Hexagonal AuCuIn from first principles

The starting structure is that of Cu2In (P6_3/mmc), with half of the Cu replaced by Au in one ordered arrangement.

How was it computed?
Structure relaxed by PBEsol in the program GPAW. Relaxed separately: the machine-learned potential SevenNet-0.

Computing times, on virtual CPUs of a shared server
Method | k-points | One run
PBEsol (GPAW) | 9×9×7 | 1.9 min on 2 CPUs
SevenNet-0 | n/a | under 1 s on 1 CPU
One run is the wall time to compute the 6-atom cell from scratch, at fixed geometry with those k-points, plus any analysis of its bands, orbitals and charges, which differs between methods.

A machine-learned potential finds that this structure, once disturbed, distorts and gains at least 46 meV per atom. The density of states is a broadened average over interpolated bands, and can be 20% or more from the value at the Fermi level itself.

What does the calculation predict?
Property | Method and value
Formation energy (eV/atom) | PBEsol gives −0.054, SevenNet-0 gives −0.030
Volume per atom (Å³) | PBEsol gives 16.52, SevenNet-0 gives 17.33
Density of states at E_F (states/eV per atom) | PBEsol gives 0.19

It has no band gap in PBEsol.

What is known of its stability?
At 0 K, SevenNet-0 finds a vibration that is very soft or unstable.

Where are the atoms?
The crystal is hexagonal (P63/mmc). Its primitive cell in extended XYZ format, in Å:
6
Lattice="4.5416 0 0 -2.2708 3.9332 0 0 0 5.5502" pbc="T T T"
Cu 2.271 1.311 1.388
Cu 0 2.622 4.163
In 2.271 1.311 4.163
In 0 2.622 1.388
Au 0 0 0
Au 0 0 2.775